Relaxed structures: ZrGeTe

In ZrGeTe, every Ge atom was replaced by Si or Sn. Each began in the structure of ZrGeTe, and the atoms and the lattice relaxed within its symmetry.

ZrGeTe (P4/nmm), relaxed in PBE+D3(BJ) (VASP):
{"group": "P4/nmm", "origin": 2, "cell": {"a": 3.847, "c": 8.562}, "sites": [["Ge", "2a", 0.25, 0.75, 0], ["Te", "2c", 0.25, 0.25, 0.3799], ["Zr", "2c", 0.25, 0.25, 0.7516]]}

ZrSiTe (P4/nmm), relaxed in PBE+D3(BJ) (VASP):
{"group": "P4/nmm", "origin": 2, "cell": {"a": 3.69, "c": 9.134}, "sites": [["Si", "2a", 0.25, 0.75, 0], ["Te", "2c", 0.25, 0.25, 0.3677], ["Zr", "2c", 0.25, 0.25, 0.7696]]}

ZrSnTe (P4/nmm), relaxed in PBE+D3(BJ) (VASP):
{"group": "P4/nmm", "origin": 2, "cell": {"a": 4.05, "c": 8.684}, "sites": [["Sn", "2a", 0.25, 0.75, 0], ["Te", "2c", 0.25, 0.25, 0.3815], ["Zr", "2c", 0.25, 0.25, 0.7352]]}

ZrSiTe (P4/nmm), held on the lattice of ZrGeTe, relaxed in PBE+D3(BJ) (VASP):
{"group": "P4/nmm", "origin": 2, "cell": {"a": 3.851, "c": 8.535}, "sites": [["Si", "2a", 0.25, 0.75, 0], ["Te", "2c", 0.25, 0.25, 0.3761], ["Zr", "2c", 0.25, 0.25, 0.7569]]}
